Crystal record: Fe4N3 (I4/mmm)

Fe4N3 was built from Mn4N3 (I4/mmm) by replacing Mn by Fe.

How was it computed?
Structure relaxed by PBEsol in the program VASP. Also run on that structure: r2SCAN (VASP). Relaxed separately: the machine-learned potential SevenNet-l3i5.

Computing times, on virtual CPUs of a shared Intel Xeon server
Method | k-points | One run
PBEsol (VASP) | 14×14×14 | 4.7 min on 6 CPUs
r2SCAN (VASP) | 14×14×14 | 9.6 min on 8 CPUs
SevenNet-l3i5 | n/a | 1.4 s on 1 CPU
One run is the wall time to compute the 7-atom cell from scratch, at fixed geometry with those k-points, plus any analysis of its bands, orbitals and charges, which differs between methods.

The density of states is a broadened average over interpolated bands, and can be 20% or more from the value at the Fermi level itself. Bulk Fe4N3 was computed with parallel spins. At its relaxed geometry under PBEsol, the lower of two antiparallel starts ends about 40 meV per magnetic atom higher, and no other order was tried.

Where are the atoms?
The crystal is tetragonal (I4/mmm). Its primitive cell in fractional coordinates:
a, b, c = 4.76, 4.76, 4.76 Å; α, β, γ = 131.27°, 131.27°, 71.39°
N 0 0 0
N 0.75 0.25 0.5
N 0.25 0.75 0.5
Fe 0.5 0 0.5
Fe 0 0.5 0.5
Fe 0.2602 0.2602 0
Fe 0.7398 0.7398 0

What is known of its stability?
At 0 K, SevenNet-l3i5 finds it unstable, with imaginary vibration at the zone centre (down to 109i cm⁻¹).

What does the calculation predict?
Property | PBEsol | SevenNet-l3i5 | r2SCAN
Formation energy (eV/atom) | −0.044 | 0.060 | n/a
Spin moment per atom (μB) | 1.09 | n/a | 1.54
Volume per atom (Å³) | 8.52 | 9.05 | n/a
Density of states at E_F (states/eV per atom) | 1.07 | n/a | 0.70

It has no band gap in PBEsol, and the states at the Fermi level are mainly Fe d. In GPAW, PBEsol gives a formation energy of 0.017 eV/atom. PBEsol+DMFT in the program w2dynamics has no result, as it moved more charge than its fixed density allows.